MgHgSiGeP4 (I-4)

MgHgSiGeP4 was modelled from MgHgSi2P4 (I-4) by replacing 50% of the Si by Ge in an ordered pattern.

The geometry is from HSE06 (our DFT code, 420 eV cutoff) under symmetry constraints. Values from r2SCAN (our DFT code) and the machine-learned potential PET-MAD-S 1.6+D3(BJ) follow a separate relaxation.

Computing times, on virtual CPUs of a shared Intel Xeon server
Method | k-points | One run
HSE06 (our DFT code) | 4×4×4 | 84 s on 2 CPUs
r2SCAN (our DFT code) | 7×7×7 | 2.4 min on 1 CPU
GLLB-SC (GPAW) | 7×7×7 | not given
DSH (our DFT code) | 4×4×4 | 91 s on 2 CPUs
PET-MAD-S 1.6+D3(BJ) | n/a | under 1 s on 1 CPU
One run is the wall time to compute the 8-atom cell from scratch, at fixed geometry with those k-points, plus any analysis of its bands, orbitals and charges, which differs between methods. One run of DSH (our DFT code) leaves out the run for its permittivity. Semilocal runs correct the energies, forces and stresses of HSE06 (our DFT code) for a coarse k-mesh, and a single run's time leaves them out.

Spin-orbit coupling is left out of the properties listed below, though the crystal holds Hg. The formation energy's elemental references include orthorhombic P.

Property | HSE06 | r2SCAN | PET-MAD-S 1.6+D3(BJ)
Band gap (eV) | 2.11 | 1.71 | n/a
Formation energy (eV/atom) | −0.267 | −0.270 | −0.265
Volume per atom (Å³) | 21.53 | 21.58 | 21.30
Bulk modulus (GPa) | n/a | n/a | 75
Harmonic-mean hole mass (m_e) | n/a | 0.30 | n/a
Shear modulus (GPa) | n/a | n/a | 36

At 0 K, HSE06 finds no imaginary vibration at the zone centre.

{"space_group": "I-4 (No. 82)", "abc_angstrom": [5.692, 5.692, 10.635], "angles": [90, 90, 90], "sites": [["Mg", "2a", 0, 0, 0], ["Ge", "2b", 0, 0, 0.5], ["Si", "2c", 0, 0.5, 0.25], ["P", "8g", 0.2128, 0.259, 0.3737], ["Hg", "2d", 0.5, 0, 0.25]]}

Mg has 4 P at 2.52 Å; Si has 4 P at 2.25 Å; Hg has 4 P at 2.56 Å.